Relaxed structures: Ti3NbFe2

In Ti3NbFe2, every Ti atom was replaced by V, Mn or Zr. Each began in the structure of Ti3NbFe2, and the atoms and the lattice relaxed within its symmetry.

Ti3NbFe2 (P4/mmm), relaxed in PBEsol (our DFT code):
{"group": "P4/mmm", "cell": {"a": 2.935, "c": 9.715}, "sites": [["Fe", "2h", 0.5, 0.5, 0.1514], ["Nb", "1d", 0.5, 0.5, 0.5], ["Ti", "1a", 0, 0, 0], ["Ti", "2g", 0, 0, 0.2977]]}

Ti3NbFe2 (P4/mmm), relaxed in LDA (VASP):
{"group": "P4/mmm", "cell": {"a": 2.908, "c": 9.646}, "sites": [["Fe", "2h", 0.5, 0.5, 0.1511], ["Nb", "1d", 0.5, 0.5, 0.5], ["Ti", "1a", 0, 0, 0], ["Ti", "2g", 0, 0, 0.2963]]}

Ti3NbFe2 (P4/mmm), relaxed in r2SCAN+rVV10 (our DFT code):
{"group": "P4/mmm", "cell": {"a": 2.947, "c": 9.811}, "sites": [["Fe", "2h", 0.5, 0.5, 0.1505], ["Nb", "1d", 0.5, 0.5, 0.5], ["Ti", "1a", 0, 0, 0], ["Ti", "2g", 0, 0, 0.2964]]}

Ti3NbFe2 (P4/mmm), relaxed in HSE06 (our DFT code):
{"group": "P4/mmm", "cell": {"a": 2.95, "c": 9.834}, "sites": [["Fe", "2h", 0.5, 0.5, 0.1496], ["Nb", "1d", 0.5, 0.5, 0.5], ["Ti", "1a", 0, 0, 0], ["Ti", "2g", 0, 0, 0.2962]]}

Ti3NbFe2 (P4/mmm), relaxed in HISS (our DFT code):
{"group": "P4/mmm", "cell": {"a": 2.947, "c": 9.831}, "sites": [["Fe", "2h", 0.5, 0.5, 0.1492], ["Nb", "1d", 0.5, 0.5, 0.5], ["Ti", "1a", 0, 0, 0], ["Ti", "2g", 0, 0, 0.2958]]}

V3NbFe2 (P4/mmm), spin-polarized, relaxed in LDA (VASP):
{"group": "P4/mmm", "cell": {"a": 2.877, "c": 9.042}, "sites": [["Fe", "2h", 0.5, 0.5, 0.1528], ["Nb", "1d", 0.5, 0.5, 0.5], ["V", "1a", 0, 0, 0], ["V", "2g", 0, 0, 0.3012]]}

V3NbFe2 (P4/mmm), spin-polarized, relaxed in r2SCAN+rVV10 (our DFT code) (doubtful):
{"group": "P4/mmm", "cell": {"a": 3.003, "c": 9.107}, "sites": [["Fe", "2h", 0.5, 0.5, 0.1593], ["Nb", "1d", 0.5, 0.5, 0.5], ["V", "1a", 0, 0, 0], ["V", "2g", 0, 0, 0.3165]]}

Mn3NbFe2 (P4/mmm), spin-polarized, relaxed in PBEsol (our DFT code):
{"group": "P4/mmm", "cell": {"a": 2.911, "c": 8.4}, "sites": [["Fe", "2h", 0.5, 0.5, 0.157], ["Mn", "1a", 0, 0, 0], ["Mn", "2g", 0, 0, 0.3149], ["Nb", "1d", 0.5, 0.5, 0.5]]}

Mn3NbFe2 (P4/mmm), spin-polarized, relaxed in LDA (VASP) (doubtful: it relaxed to a cell whose proportions differ from the given one's by over 8%):
{"group": "P4/mmm", "cell": {"a": 2.871, "c": 8.382}, "sites": [["Fe", "2h", 0.5, 0.5, 0.1559], ["Mn", "1a", 0, 0, 0], ["Mn", "2g", 0, 0, 0.3096], ["Nb", "1d", 0.5, 0.5, 0.5]]}

Mn3NbFe2 (P4/mmm), spin-polarized, relaxed in r2SCAN+rVV10 (our DFT code):
{"group": "P4/mmm", "cell": {"a": 3.12, "c": 8.437}, "sites": [["Fe", "2h", 0.5, 0.5, 0.157], ["Mn", "1a", 0, 0, 0], ["Mn", "2g", 0, 0, 0.3194], ["Nb", "1d", 0.5, 0.5, 0.5]]}

Mn3NbFe2 (P4/mmm), spin-polarized, relaxed in HISS (our DFT code):
{"group": "P4/mmm", "cell": {"a": 3.376, "c": 8.754}, "sites": [["Fe", "2h", 0.5, 0.5, 0.1629], ["Mn", "1a", 0, 0, 0], ["Mn", "2g", 0, 0, 0.3295], ["Nb", "1d", 0.5, 0.5, 0.5]]}

Zr3NbFe2 (P4/mmm), relaxed in PBEsol (our DFT code):
{"group": "P4/mmm", "cell": {"a": 3.155, "c": 10.099}, "sites": [["Fe", "2h", 0.5, 0.5, 0.1541], ["Nb", "1d", 0.5, 0.5, 0.5], ["Zr", "1a", 0, 0, 0], ["Zr", "2g", 0, 0, 0.3079]]}

Zr3NbFe2 (P4/mmm), relaxed in LDA (VASP):
{"group": "P4/mmm", "cell": {"a": 3.132, "c": 10.017}, "sites": [["Fe", "2h", 0.5, 0.5, 0.1539], ["Nb", "1d", 0.5, 0.5, 0.5], ["Zr", "1a", 0, 0, 0], ["Zr", "2g", 0, 0, 0.3073]]}

Zr3NbFe2 (P4/mmm), relaxed in r2SCAN+rVV10 (our DFT code):
{"group": "P4/mmm", "cell": {"a": 3.171, "c": 10.242}, "sites": [["Fe", "2h", 0.5, 0.5, 0.1529], ["Nb", "1d", 0.5, 0.5, 0.5], ["Zr", "1a", 0, 0, 0], ["Zr", "2g", 0, 0, 0.3064]]}

Zr3NbFe2 (P4/mmm), relaxed in HSE06 (our DFT code):
{"group": "P4/mmm", "cell": {"a": 3.164, "c": 10.401}, "sites": [["Fe", "2h", 0.5, 0.5, 0.1513], ["Nb", "1d", 0.5, 0.5, 0.5], ["Zr", "1a", 0, 0, 0], ["Zr", "2g", 0, 0, 0.3035]]}

Zr3NbFe2 (P4/mmm), relaxed in HISS (our DFT code):
{"group": "P4/mmm", "cell": {"a": 3.17, "c": 10.452}, "sites": [["Fe", "2h", 0.5, 0.5, 0.1511], ["Nb", "1d", 0.5, 0.5, 0.5], ["Zr", "1a", 0, 0, 0], ["Zr", "2g", 0, 0, 0.3026]]}

Zr3NbFe2 (P4/mmm), held on the lattice of Ti3NbFe2, relaxed in r2SCAN (our DFT code):
{"group": "P4/mmm", "cell": {"a": 2.955, "c": 9.842}, "sites": [["Fe", "2h", 0.5, 0.5, 0.1542], ["Nb", "1d", 0.5, 0.5, 0.5], ["Zr", "1a", 0, 0, 0], ["Zr", "2g", 0, 0, 0.3083]]}

Zr3NbFe2 (P4/mmm), held on the lattice of Ti3NbFe2, relaxed in PBEsol (our DFT code):
{"group": "P4/mmm", "cell": {"a": 2.935, "c": 9.715}, "sites": [["Fe", "2h", 0.5, 0.5, 0.1551], ["Nb", "1d", 0.5, 0.5, 0.5], ["Zr", "1a", 0, 0, 0], ["Zr", "2g", 0, 0, 0.3095]]}

Zr3NbFe2 (P4/mmm), held on the lattice of Ti3NbFe2, relaxed in LDA (VASP):
{"group": "P4/mmm", "cell": {"a": 2.908, "c": 9.646}, "sites": [["Fe", "2h", 0.5, 0.5, 0.1547], ["Nb", "1d", 0.5, 0.5, 0.5], ["Zr", "1a", 0, 0, 0], ["Zr", "2g", 0, 0, 0.308]]}

Zr3NbFe2 (P4/mmm), held on the lattice of Ti3NbFe2, relaxed in r2SCAN+rVV10 (our DFT code):
{"group": "P4/mmm", "cell": {"a": 2.947, "c": 9.811}, "sites": [["Fe", "2h", 0.5, 0.5, 0.1544], ["Nb", "1d", 0.5, 0.5, 0.5], ["Zr", "1a", 0, 0, 0], ["Zr", "2g", 0, 0, 0.3085]]}

Zr3NbFe2 (P4/mmm), held on the lattice of Ti3NbFe2, relaxed in HISS (our DFT code):
{"group": "P4/mmm", "cell": {"a": 2.947, "c": 9.827}, "sites": [["Fe", "2h", 0.5, 0.5, 0.1531], ["Nb", "1d", 0.5, 0.5, 0.5], ["Zr", "1a", 0, 0, 0], ["Zr", "2g", 0, 0, 0.3068]]}
